Relaxed structures: TiO2

In TiO2, one O atom in 18 was replaced by N or Cl. All runs used one cell of 27 atoms, in which the atoms and the lattice relaxed.

Cl substituting for O in TiO2 (P3121), 1 in 18, spin-polarized, relaxed in PBEsol (Quantum ESPRESSO):
27
Lattice="5.7599 -0.1521 6.3755 -2.855 4.9525 6.232 -2.7454 -5.0663 6.3725" pbc="T T T"
Ti -1.394 2.475 4.166
O 0.076 2.049 5.135
O 0.186 -2.416 5.472
Ti -1.454 -2.475 6.204
O 1.962 0.999 7.199
Cl -1.712 -4.465 7.448
O 3.956 -1.198 7.421
O -1.801 -1.144 7.351
Ti 2.895 -0.057 8.34
Ti -2.742 -0.075 8.492
O 1.752 -1.035 9.332
O 1.034 -3.904 9.401
O 3.911 0.968 9.435
O -3.782 -1.116 9.549
O -1.603 0.866 9.528
O -0.715 3.689 9.742
Ti 1.483 -2.459 10.412
Ti -1.202 2.199 10.681
O 3.031 -2.77 11.334
O 0.142 -2.138 11.58
O 2.987 2.629 11.669
O 0.18 1.736 11.751
Ti -1.268 -2.635 12.591
Ti 1.582 2.261 12.753
O -1.74 -1.272 13.709
O 2.03 0.939 13.911
Ti -2.705 -0.324 14.883
